Crystal record: Mg2Ge2PBi3 (C2)

This crystal was derived from Mg2Ge2PAs3 (C2) by replacing As by Bi.

The geometry is from r2SCAN (our DFT code, 500 eV cutoff) under symmetry constraints. Values from PBEsol (our DFT code) follow a separate relaxation.

Computing times, on virtual CPUs of a shared AMD EPYC server
Method | k-points | One run
r2SCAN (our DFT code) | 5×5×5 | 1.7 min on 1 CPU
r2SCAN (VASP) | 5×5×5 | not given
PBEsol (our DFT code) | 5×5×5 | 59 s on 1 CPU
LMBJ (VASP) | 5×5×5 | not given
MS2 (GPAW) | 5×5×5 | not given
HSE06 (our DFT code) | 3×3×3 | 64 s on 1 CPU
sX-LDA (VASP) | 3×3×3 | not given
One run is the wall time to compute the 8-atom cell from scratch, at fixed geometry with those k-points, plus any analysis of its bands, orbitals and charges, which differs between methods.

The formation energy's elemental references include orthorhombic P.

Monoclinic, C2 (No. 5), with a = 13.373 Å, b = 6.512 Å, c = 6.271 Å, β = 115.9°
Mg 4c (0.1064, 0.023, 0.830)
P 2b (0, 0.276, 1/2)
Ge 4c (0.1206, 0.468, 0.391)
Bi 2a (0, 0.709, 0), 4c (0.2536, 0.236, 0.255)

Property | r2SCAN | PBEsol
Formation energy (eV/atom) | −0.050 | 0.018
Volume per atom (Å³) | 30.70 | 30.33

It has no band gap in r2SCAN. The machine-learned potential MACE-MPA-0+D3(BJ) has no result, as it relaxes the crystal to another structure.

At 0 K, PBEsol finds a vibration that is very soft or unstable.